Relaxed structures: BaCuSn

Films of BaCuSn with (110) faces were cut to different thicknesses. Each has the bulk's composition, and bare surfaces. Indices refer to the conventional cell of the ordered crystal (C2/m). The in-plane lattice was held at the bulk's, and all atoms relaxed.

BaCuSn (C2/m), relaxed in PBEsol (our DFT code):
{"group": "C2/m", "cell": {"a": 13.056, "b": 4.373, "c": 6.067, "beta": 100.98}, "sites": [["Ba", "4i", 0.1057, 0, 0.3123], ["Cu", "4i", 0.2163, 0, 0.8956], ["Sn", "4i", 0.1159, 0.5, 0.7935]]}

BaCuSn (C2/m), relaxed in optPBE-vdW (VASP):
{"group": "C2/m", "cell": {"a": 13.418, "b": 4.47, "c": 6.191, "beta": 102.4}, "sites": [["Ba", "4i", 0.1073, 0, 0.3037], ["Cu", "4i", 0.2176, 0, 0.8866], ["Sn", "4i", 0.1171, 0.5, 0.7826]]}

The (110) surface of BaCuSn (C2/m), 8.3 Å film, relaxed in PBEsol (our DFT code):
12
Lattice="6.0674 0 0 -1.2431 6.7713 0 0 0 20.4024" pbc="T T F"
Ba 3.007 5.361 6.644
Cu -0.111 4.091 7.216
Sn 4.967 1.827 7.67
Sn -0.088 6.306 8.405
Cu 4.929 3.921 9.453
Ba 1.798 2.718 9.724
Ba 4.269 0.107 10.678
Cu -0.105 5.674 10.949
Sn 4.912 3.289 11.997
Sn 1.1 0.997 12.732
Cu 4.935 5.504 13.187
Ba 1.818 4.234 13.758

The (110) surface of BaCuSn (C2/m), 8.3 Å film, relaxed in r2SCAN (our DFT code):
12
Lattice="6.2185 -0.0767 0 -1.3597 6.9157 0 0 0 20.4024" pbc="T T F"
Ba 2.49 5.719 6.513
Cu -0.574 4.181 7.155
Sn 4.985 1.78 7.74
Sn -0.655 6.367 8.321
Ba 1.808 2.66 9.524
Cu 5.025 3.852 9.549
Ba 4.375 0.141 10.878
Cu -0.202 5.865 10.853
Sn 5.479 3.349 12.082
Sn 1.198 1.021 12.663
Cu -0.822 5.612 13.247
Ba 2.333 3.998 13.889

The (110) surface of BaCuSn (C2/m), 12.4 Å film, relaxed in PBEsol (our DFT code):
18
Lattice="6.0674 0 0 -1.2431 6.7713 0 0 0 24.5411" pbc="T T F"
Ba 3.103 5.279 6.679
Cu 0.026 4.034 7.248
Sn 5.039 1.768 7.603
Sn 0.011 6.263 8.47
Cu 4.888 3.906 9.351
Ba 1.759 2.679 9.767
Ba 4.372 0.111 10.7
Cu -0.111 5.562 11.015
Sn 4.629 3.494 11.86
Sn 1.438 0.743 12.681
Cu 4.935 5.445 13.526
Ba 1.696 4.125 13.841
Ba 4.308 1.557 14.774
Cu 1.18 0.33 15.19
Sn 4.813 4.745 16.072
Sn 1.028 2.468 16.938
Cu -0.026 0.202 17.293
Ba 1.722 5.728 17.862

The (110) surface of BaCuSn (C2/m), 16.6 Å film, relaxed in PBEsol (our DFT code):
24
Lattice="6.0674 0 0 -1.2431 6.7713 0 0 0 28.6798" pbc="T T F"
Ba 3.101 5.286 6.7
Cu 0.018 4.064 7.281
Sn 5.035 1.792 7.563
Sn 0.012 6.288 8.508
Cu 4.833 3.934 9.348
Ba 1.689 2.733 9.832
Ba 4.39 0.173 10.692
Cu -0.121 5.584 11.034
Sn 4.538 3.541 11.846
Sn 1.54 0.717 12.756
Cu 4.882 5.488 13.438
Ba 1.628 4.118 13.862
Ba 4.44 1.53 14.817
Cu 1.185 0.16 15.241
Sn 4.527 4.931 15.924
Sn 1.53 2.107 16.834
Cu 0.121 0.064 17.646
Ba 1.677 5.475 17.988
Ba 4.378 2.915 18.847
Cu 1.235 1.714 19.332
Sn 4.813 6.131 20.172
Sn 1.033 3.856 21.116
Cu -0.018 1.584 21.398
Ba 2.966 0.362 21.98

The (110) surface of BaCuSn (C2/m), 16.6 Å film, relaxed in optPBE-vdW (VASP):
24
Lattice="6.1906 -0.0788 0 -1.3563 6.9407 0 0 0 28.6798" pbc="T T F"
Ba 3.153 5.42 6.519
Cu -0.013 4.174 7.105
Sn 4.974 1.837 7.393
Sn 0.02 6.42 8.399
Cu 4.82 3.962 9.213
Ba 1.631 2.789 9.727
Ba 4.535 0.117 10.627
Cu -0.136 5.692 10.964
Sn 4.498 3.593 11.78
Sn 1.633 0.699 12.727
Cu 4.853 5.574 13.415
Ba 1.545 4.203 13.845
Ba 4.572 1.494 14.835
Cu 1.265 0.123 15.265
Sn 4.484 4.998 15.953
Sn 1.619 2.104 16.9
Cu 0.063 0.084 17.716
Ba 1.582 5.581 18.052
Ba 4.486 2.909 18.953
Cu 1.297 1.735 19.467
Sn 4.741 6.217 20.281
Sn 1.143 3.86 21.287
Cu -0.061 1.602 21.575
Ba 2.964 0.277 22.161

The (110) surface of BaCuSn (C2/m), 16.6 Å film, relaxed in r2SCAN (our DFT code):
24
Lattice="6.2185 -0.0767 0 -1.3597 6.9157 0 0 0 28.6798" pbc="T T F"
Ba 3.132 5.488 6.617
Cu -0.069 4.195 7.21
Sn 5.022 1.899 7.491
Sn -0.024 6.355 8.499
Cu 4.905 3.953 9.3
Ba 1.664 2.753 9.761
Ba 4.542 0.179 10.68
Cu -0.207 5.709 11.014
Sn 4.515 3.642 11.8
Sn 1.629 0.664 12.761
Cu 4.95 5.534 13.434
Ba 1.566 4.149 13.854
Ba 4.581 1.529 14.826
Cu 1.197 0.145 15.246
Sn 4.518 5.015 15.919
Sn 1.632 2.037 16.88
Cu 0.136 0.047 17.665
Ba 1.605 5.5 18
Ba 4.483 2.925 18.919
Cu 1.242 1.726 19.38
Sn 4.811 6.239 20.181
Sn 1.125 3.78 21.189
Cu -0.002 1.561 21.47
Ba 3.015 0.19 22.063
